Relaxed structures: Zn2STe

Biaxial strain was applied to Zn2STe in the (0001) plane. Positive strain is tensile. The atoms and the rest of the lattice relaxed, so that the only stress is the imposed one.

Zn2STe (P3m1), -1% biaxial strain in the (0001) plane, relaxed in PBEsol (Quantum ESPRESSO):
{"group": "P3m1", "cell": {"a": 3.995, "c": 6.684}, "sites": [["S", "1b", "1/3", "2/3", 0.3761], ["Te", "1c", "2/3", "1/3", 0.868], ["Zn", "1b", "1/3", "2/3", 0.0312], ["Zn", "1c", "2/3", "1/3", 0.4748]]}

Zn2STe (P3m1), -1% biaxial strain in the (0001) plane, relaxed in PBE (GPAW):
{"group": "P3m1", "cell": {"a": 4.063, "c": 6.78}, "sites": [["S", "1b", "1/3", "2/3", 0.3753], ["Te", "1c", "2/3", "1/3", 0.8691], ["Zn", "1b", "1/3", "2/3", 0.029], ["Zn", "1c", "2/3", "1/3", 0.4765]]}

Zn2STe (P3m1), -2% biaxial strain in the (0001) plane, relaxed in PBEsol (Quantum ESPRESSO):
{"group": "P3m1", "cell": {"a": 3.955, "c": 6.724}, "sites": [["S", "1b", "1/3", "2/3", 0.375], ["Te", "1c", "2/3", "1/3", 0.8663], ["Zn", "1b", "1/3", "2/3", 0.0328], ["Zn", "1c", "2/3", "1/3", 0.4759]]}

Zn2STe (P3m1), -2% biaxial strain in the (0001) plane, relaxed in PBE (GPAW):
{"group": "P3m1", "cell": {"a": 4.022, "c": 6.818}, "sites": [["S", "1b", "1/3", "2/3", 0.3743], ["Te", "1c", "2/3", "1/3", 0.8676], ["Zn", "1b", "1/3", "2/3", 0.0306], ["Zn", "1c", "2/3", "1/3", 0.4775]]}

Zn2STe (P3m1), -3% biaxial strain in the (0001) plane, relaxed in PBEsol (Quantum ESPRESSO):
{"group": "P3m1", "cell": {"a": 3.915, "c": 6.766}, "sites": [["S", "1b", "1/3", "2/3", 0.3737], ["Te", "1c", "2/3", "1/3", 0.8646], ["Zn", "1b", "1/3", "2/3", 0.0344], ["Zn", "1c", "2/3", "1/3", 0.4773]]}

Zn2STe (P3m1), -3% biaxial strain in the (0001) plane, relaxed in PBE (GPAW):
{"group": "P3m1", "cell": {"a": 3.981, "c": 6.857}, "sites": [["S", "1b", "1/3", "2/3", 0.3733], ["Te", "1c", "2/3", "1/3", 0.866], ["Zn", "1b", "1/3", "2/3", 0.0321], ["Zn", "1c", "2/3", "1/3", 0.4786]]}

Zn2STe (P3m1), -3% biaxial strain in the (0001) plane, other dimensions held, relaxed in PBEsol (Quantum ESPRESSO):
{"group": "P3m1", "cell": {"a": 3.915, "c": 6.645}, "sites": [["S", "1b", "1/3", "2/3", 0.376], ["Te", "1c", "2/3", "1/3", 0.8653], ["Zn", "1b", "1/3", "2/3", 0.0335], ["Zn", "1c", "2/3", "1/3", 0.4751]]}

Zn2STe (P3m1), -3% biaxial strain in the (0001) plane, other dimensions held, relaxed in PBE (GPAW):
{"group": "P3m1", "cell": {"a": 3.981, "c": 6.744}, "sites": [["S", "1b", "1/3", "2/3", 0.3751], ["Te", "1c", "2/3", "1/3", 0.8666], ["Zn", "1b", "1/3", "2/3", 0.0313], ["Zn", "1c", "2/3", "1/3", 0.477]]}
